Relaxed structures: Cd3SSe2

One point defect at a time was put into Cd3SSe2: Cd vacancy (next to 4 Se); Cd interstitial. The perfect cell has 30 atoms. Its lattice was held, and the atoms relaxed.

A neutral Cd vacancy (next to 4 Se) in Cd3SSe2 (I-4m2), 30-atom cell, spin-polarized, relaxed in r2SCAN (VASP):
{"group": "I-4", "cell": {"a": 9.577, "c": 18.13}, "sites": [["Cd", "4e", 0, 0, 0.3287], ["Cd", "8g", 0.0931, 0.7033, 0.1699], ["Cd", "8g", 0.1006, 0.7053, 0.8299], ["Cd", "8g", 0.112, 0.6957, 0.498], ["S", "2c", 0, 0.5, 0.25], ["S", "8g", 0.1019, 0.2007, 0.7491], ["Se", "4f", 0, 0.5, 0.5856], ["Se", "8g", 0.0918, 0.1809, 0.0815], ["Se", "8g", 0.0968, 0.2038, 0.4148]]}

A neutral Cd vacancy (next to 4 Se) in Cd3SSe2 (I-4m2), 30-atom cell, spin-polarized, relaxed in PBEsol (Quantum ESPRESSO):
{"group": "I-4", "cell": {"a": 9.5, "c": 17.984}, "sites": [["Cd", "4e", 0, 0, 0.3287], ["Cd", "8g", 0.0915, 0.7037, 0.1696], ["Cd", "8g", 0.1013, 0.706, 0.8301], ["Cd", "8g", 0.113, 0.6953, 0.4975], ["S", "2c", 0, 0.5, 0.25], ["S", "8g", 0.102, 0.2006, 0.7493], ["Se", "4f", 0, 0.5, 0.5855], ["Se", "8g", 0.0903, 0.177, 0.0801], ["Se", "8g", 0.0969, 0.2044, 0.4148]]}

A neutral Cd interstitial in Cd3SSe2 (I-4m2), 30-atom cell, relaxed in r2SCAN (VASP):
{"group": "I-4", "cell": {"a": 9.577, "c": 18.13}, "sites": [["Cd", "2a", 0, 0, 0], ["Cd", "2b", 0, 0, 0.5], ["Cd", "4e", 0, 0, 0.1679], ["Cd", "8g", 0.0821, 0.713, 0.6786], ["Cd", "8g", 0.099, 0.6974, 0.9996], ["Cd", "8g", 0.0993, 0.6977, 0.327], ["S", "2d", 0, 0.5, 0.75], ["S", "8g", 0.0936, 0.1987, 0.2468], ["Se", "4f", 0, 0.5, 0.0863], ["Se", "8g", 0.1071, 0.1961, 0.5851], ["Se", "8g", 0.1116, 0.2203, 0.907]]}

A neutral Cd interstitial in Cd3SSe2 (I-4m2), 30-atom cell, relaxed in PBEsol (Quantum ESPRESSO):
{"group": "I-4", "cell": {"a": 9.5, "c": 17.984}, "sites": [["Cd", "2a", 0, 0, 0], ["Cd", "2b", 0, 0, 0.5], ["Cd", "4e", 0, 0, 0.168], ["Cd", "8g", 0.0823, 0.713, 0.6787], ["Cd", "8g", 0.0986, 0.6978, 0.9997], ["Cd", "8g", 0.0994, 0.698, 0.3269], ["S", "2d", 0, 0.5, 0.75], ["S", "8g", 0.0937, 0.1987, 0.2468], ["Se", "4f", 0, 0.5, 0.0865], ["Se", "8g", 0.1068, 0.1965, 0.585], ["Se", "8g", 0.1113, 0.2196, 0.9073]]}
